Monoclinic Zr2Nb2C3 from first principles

The starting structure is a calculated one from the Open Quantum Materials Database.

How was it computed?
Structure relaxed by r2SCAN in the program VASP. Relaxed separately: PBEsol (GPAW) and the machine-learned potential PET-OMAD-S.

Computing times, on virtual CPUs of a shared Intel Xeon server
Method | k-points | One run
r2SCAN (VASP) | 12×12×7 | not given
r2SCAN (GPAW) | 12×12×7 | 7.6 min on 8 CPUs
PBEsol (GPAW) | 12×12×7 | 2.8 min on 8 CPUs
MS-PBEl (VASP) | 12×12×7 | not given
PET-OMAD-S | n/a | under 1 s on 1 CPU
One run is the wall time to compute the 7-atom cell from scratch, at fixed geometry with those k-points, plus any analysis of its bands, orbitals and charges, which differs between methods.

The formation energy's elemental references include diamond-cubic C. The density of states is a broadened average over interpolated bands, and can be 20% or more from the value at the Fermi level itself.

Where are the atoms?
The crystal is monoclinic (C2/m). Its primitive cell in fractional coordinates:
a, b, c = 5.723, 5.723, 5.547 Å; α, β, γ = 103.45°, 103.45°, 33.23°
C 0 0 0
C 0.2509 0.2509 0.7456
C 0.7491 0.7491 0.2544
Zr 0.3804 0.3804 0.1379
Zr 0.6196 0.6196 0.8621
Nb 0.1404 0.1404 0.3539
Nb 0.8596 0.8596 0.6461

What is known of its stability?
At 0 K, PET-OMAD-S finds no imaginary vibration in a supercell of 56 atoms.

What does the calculation predict?
Property | r2SCAN | PBEsol | PET-OMAD-S
Formation energy (eV/atom) | −0.897 | −0.821 | −0.819
Volume per atom (Å³) | 13.80 | 13.41 | 13.50
Bulk modulus (GPa) | n/a | n/a | 190
Density of states at E_F (states/eV per atom) | 0.30 | 0.31 | n/a

It has no band gap in r2SCAN, and the states at the Fermi level are mainly Nb d and Zr d.